Relaxed structures: GaAlNAs

In GaAlNAs, every As atom was replaced by P or Sb. Each began in the structure of GaAlNAs, and the atoms and the lattice relaxed within its symmetry.

GaAlNP (Pmc21), relaxed in PBE (VASP):
{"group": "Pmc2_1", "cell": {"a": 3.496, "b": 6.118, "c": 5.763}, "sites": [["Al", "2a", 0, 0.2885, 0.5369], ["Ga", "2b", 0.5, 0.1378, 0.9675], ["N", "2b", 0.5, 0.1595, 0.6177], ["P", "2a", 0, 0.3314, 0.128]]}

GaAlNSb (Pmc21), unstable to distortion according to a learned potential, relaxed in PBE (VASP):
{"group": "Pmc2_1", "cell": {"a": 3.294, "b": 6.994, "c": 6.513}, "sites": [["Al", "2a", 0, 0.2536, 0.5494], ["Ga", "2b", 0.5, 0.1132, 0.9349], ["N", "2b", 0.5, 0.1309, 0.6162], ["Sb", "2a", 0, 0.3649, 0.1495]]}

GaAlNSb (Pmc21), held on the lattice of GaAlNAs, relaxed in PBE (VASP):
{"group": "Pmc2_1", "cell": {"a": 3.567, "b": 6.263, "c": 5.878}, "sites": [["Al", "2a", 0, 0.2465, 0.5623], ["Ga", "2b", 0.5, 0.1217, 0.9416], ["N", "2b", 0.5, 0.1458, 0.6118], ["Sb", "2a", 0, 0.3447, 0.1343]]}
